Relaxed structures: Co4PtAl5

One point defect at a time was put into Co4PtAl5: Al vacancy (site 1 of 3); Co-on-Al antisite (site 3 of 3); Co vacancy (site 2 of 2). The perfect cell has 40 atoms. Its lattice was held, and the atoms relaxed.

Co4PtAl5 (P4/mmm), relaxed in r2SCAN+rVV10:
{"group": "P4/mmm", "cell": {"a": 2.8, "c": 15.075}, "sites": [["Al", "1d", 0.5, 0.5, 0.5], ["Al", "2h", 0.5, 0.5, 0.1194], ["Al", "2h", 0.5, 0.5, 0.3107], ["Co", "2g", 0, 0, 0.2156], ["Co", "2g", 0, 0, 0.4059], ["Pt", "1a", 0, 0, 0]]}

A neutral Al vacancy (site 1 of 3) in Co4PtAl5 (P4/mmm), 40-atom cell, relaxed in r2SCAN:
{"group": "I4/mmm", "cell": {"a": 5.611, "c": 30.221}, "sites": [["Al", "2a", 0, 0, 0], ["Al", "4c", 0, 0.5, 0], ["Al", "4e", 0, 0, 0.0919], ["Al", "4e", 0, 0, 0.1898], ["Al", "4e", 0, 0, 0.3105], ["Al", "4e", 0, 0, 0.4069], ["Al", "8g", 0, 0.5, 0.0932], ["Al", "8g", 0, 0.5, 0.1897], ["Co", "16m", 0.2461, 0.2461, 0.4539], ["Co", "16m", 0.2494, 0.2494, 0.1416], ["Pt", "8f", 0.25, 0.25, 0.25]]}

A neutral Al vacancy (site 1 of 3) in Co4PtAl5 (P4/mmm), 40-atom cell, relaxed in PBEsol:
{"group": "I4/mmm", "cell": {"a": 5.606, "c": 30.211}, "sites": [["Al", "2a", 0, 0, 0], ["Al", "4c", 0, 0.5, 0], ["Al", "4e", 0, 0, 0.0918], ["Al", "4e", 0, 0, 0.1898], ["Al", "4e", 0, 0, 0.3105], ["Al", "4e", 0, 0, 0.4066], ["Al", "8g", 0, 0.5, 0.0933], ["Al", "8g", 0, 0.5, 0.1898], ["Co", "16m", 0.245, 0.245, 0.454], ["Co", "16m", 0.2491, 0.2491, 0.1418], ["Pt", "8f", 0.25, 0.25, 0.25]]}

A neutral Al vacancy (site 1 of 3) in Co4PtAl5 (P4/mmm), 40-atom cell, relaxed in r2SCAN+rVV10:
{"group": "I4/mmm", "cell": {"a": 5.6, "c": 30.151}, "sites": [["Al", "2a", 0, 0, 0], ["Al", "4c", 0, 0.5, 0], ["Al", "4e", 0, 0, 0.0919], ["Al", "4e", 0, 0, 0.1898], ["Al", "4e", 0, 0, 0.3104], ["Al", "4e", 0, 0, 0.4069], ["Al", "8g", 0, 0.5, 0.0932], ["Al", "8g", 0, 0.5, 0.1898], ["Co", "16m", 0.2458, 0.2458, 0.454], ["Co", "16m", 0.2493, 0.2493, 0.1416], ["Pt", "8f", 0.25, 0.25, 0.25]]}

A neutral Co-on-Al antisite (site 3 of 3) in Co4PtAl5 (P4/mmm), 40-atom cell, spin-polarized, relaxed in r2SCAN:
{"group": "I4mm", "cell": {"a": 5.611, "c": 30.221}, "sites": [["Al", "2a", 0, 0, 0.0959], ["Al", "2a", 0, 0, 0.1909], ["Al", "2a", 0, 0, 0.3086], ["Al", "2a", 0, 0, 0.5004], ["Al", "2a", 0, 0, 0.5959], ["Al", "2a", 0, 0, 0.6907], ["Al", "2a", 0, 0, 0.8099], ["Al", "2a", 0, 0, 0.9045], ["Al", "2a", 0, 0, 0.9991], ["Al", "4b", 0, 0.5, 0.0959], ["Al", "4b", 0, 0.5, 0.1908], ["Al", "4b", 0, 0.5, 0.309], ["Al", "4b", 0, 0.5, 0.4044], ["Al", "4b", 0, 0.5, 0.4999], ["Co", "2a", 0, 0, 0.4044], ["Co", "8c", 0.2466, 0.2466, 0.4518], ["Co", "8c", 0.247, 0.247, 0.356], ["Co", "8c", 0.2495, 0.2495, 0.0478], ["Co", "8c", 0.2499, 0.2499, 0.1443], ["Pt", "8c", 0.2497, 0.2497, 0.75]]}

A neutral Co-on-Al antisite (site 3 of 3) in Co4PtAl5 (P4/mmm), 40-atom cell, spin-polarized, relaxed in PBEsol:
{"group": "I4mm", "cell": {"a": 5.606, "c": 30.211}, "sites": [["Al", "2a", 0, 0, 0.0946], ["Al", "2a", 0, 0, 0.1905], ["Al", "2a", 0, 0, 0.3106], ["Al", "2a", 0, 0, 0.4992], ["Al", "2a", 0, 0, 0.5946], ["Al", "2a", 0, 0, 0.6905], ["Al", "2a", 0, 0, 0.81], ["Al", "2a", 0, 0, 0.9053], ["Al", "2a", 0, 0, 0.9996], ["Al", "4b", 0, 0.5, 0.0946], ["Al", "4b", 0, 0.5, 0.1905], ["Al", "4b", 0, 0.5, 0.3099], ["Al", "4b", 0, 0.5, 0.4052], ["Al", "4b", 0, 0.5, 0.4998], ["Co", "2a", 0, 0, 0.4053], ["Co", "8c", 0.2485, 0.2485, 0.4524], ["Co", "8c", 0.2488, 0.2488, 0.358], ["Co", "8c", 0.25, 0.25, 0.1424], ["Co", "8c", 0.25, 0.25, 0.547], ["Pt", "8c", 0.25, 0.25, 0.2503]]}

A neutral Co-on-Al antisite (site 3 of 3) in Co4PtAl5 (P4/mmm), 40-atom cell, spin-polarized, relaxed in r2SCAN+rVV10:
{"group": "I4mm", "cell": {"a": 5.6, "c": 30.151}, "sites": [["Al", "2a", 0, 0, 0.0959], ["Al", "2a", 0, 0, 0.1909], ["Al", "2a", 0, 0, 0.3086], ["Al", "2a", 0, 0, 0.5003], ["Al", "2a", 0, 0, 0.5959], ["Al", "2a", 0, 0, 0.6907], ["Al", "2a", 0, 0, 0.8099], ["Al", "2a", 0, 0, 0.9045], ["Al", "2a", 0, 0, 0.9991], ["Al", "4b", 0, 0.5, 0.0959], ["Al", "4b", 0, 0.5, 0.1908], ["Al", "4b", 0, 0.5, 0.309], ["Al", "4b", 0, 0.5, 0.4044], ["Al", "4b", 0, 0.5, 0.4999], ["Co", "2a", 0, 0, 0.4044], ["Co", "8c", 0.2466, 0.2466, 0.4518], ["Co", "8c", 0.2469, 0.2469, 0.3561], ["Co", "8c", 0.2495, 0.2495, 0.0478], ["Co", "8c", 0.2499, 0.2499, 0.1443], ["Pt", "8c", 0.2497, 0.2497, 0.7501]]}

A neutral Co vacancy (site 2 of 2) in Co4PtAl5 (P4/mmm), 40-atom cell, relaxed in r2SCAN:
{"group": "I4mm", "cell": {"a": 5.611, "c": 30.221}, "sites": [["Al", "8c", 0.2455, 0.2455, 0.2491], ["Al", "8c", 0.2456, 0.2456, 0.1561], ["Al", "8c", 0.246, 0.246, 0.56], ["Al", "8c", 0.2475, 0.2475, 0.9403], ["Al", "8c", 0.2494, 0.2494, 0.8443], ["Co", "2a", 0, 0, 0.1052], ["Co", "2a", 0, 0, 0.2986], ["Co", "2a", 0, 0, 0.3932], ["Co", "2a", 0, 0, 0.6091], ["Co", "2a", 0, 0, 0.703], ["Co", "2a", 0, 0, 0.7963], ["Co", "2a", 0, 0, 0.8919], ["Co", "4b", 0, 0.5, 0.1092], ["Co", "4b", 0, 0.5, 0.2029], ["Co", "4b", 0, 0.5, 0.2959], ["Co", "4b", 0, 0.5, 0.3917], ["Pt", "2a", 0, 0, 0.0035], ["Pt", "2a", 0, 0, 0.4971], ["Pt", "4b", 0, 0.5, 0.0002]]}

A neutral Co vacancy (site 2 of 2) in Co4PtAl5 (P4/mmm), 40-atom cell, relaxed in PBEsol:
{"group": "I4mm", "cell": {"a": 5.606, "c": 30.211}, "sites": [["Al", "8c", 0.2455, 0.2455, 0.1561], ["Al", "8c", 0.2456, 0.2456, 0.2491], ["Al", "8c", 0.2463, 0.2463, 0.56], ["Al", "8c", 0.2479, 0.2479, 0.9404], ["Al", "8c", 0.2493, 0.2493, 0.8444], ["Co", "2a", 0, 0, 0.105], ["Co", "2a", 0, 0, 0.2986], ["Co", "2a", 0, 0, 0.3933], ["Co", "2a", 0, 0, 0.6088], ["Co", "2a", 0, 0, 0.7029], ["Co", "2a", 0, 0, 0.7963], ["Co", "2a", 0, 0, 0.8922], ["Co", "4b", 0, 0.5, 0.1089], ["Co", "4b", 0, 0.5, 0.2028], ["Co", "4b", 0, 0.5, 0.296], ["Co", "4b", 0, 0.5, 0.392], ["Pt", "2a", 0, 0, 0.0031], ["Pt", "2a", 0, 0, 0.4977], ["Pt", "4b", 0, 0.5, 0.0001]]}

A neutral Co vacancy (site 2 of 2) in Co4PtAl5 (P4/mmm), 40-atom cell, relaxed in r2SCAN+rVV10:
{"group": "I4mm", "cell": {"a": 5.6, "c": 30.151}, "sites": [["Al", "8c", 0.2454, 0.2454, 0.2491], ["Al", "8c", 0.2454, 0.2454, 0.1561], ["Al", "8c", 0.246, 0.246, 0.56], ["Al", "8c", 0.2476, 0.2476, 0.9404], ["Al", "8c", 0.2494, 0.2494, 0.8443], ["Co", "2a", 0, 0, 0.1051], ["Co", "2a", 0, 0, 0.2986], ["Co", "2a", 0, 0, 0.3932], ["Co", "2a", 0, 0, 0.6091], ["Co", "2a", 0, 0, 0.703], ["Co", "2a", 0, 0, 0.7962], ["Co", "2a", 0, 0, 0.8919], ["Co", "4b", 0, 0.5, 0.1091], ["Co", "4b", 0, 0.5, 0.2029], ["Co", "4b", 0, 0.5, 0.2959], ["Co", "4b", 0, 0.5, 0.3918], ["Pt", "2a", 0, 0, 0.0033], ["Pt", "2a", 0, 0, 0.4972], ["Pt", "4b", 0, 0.5, 0.0002]]}
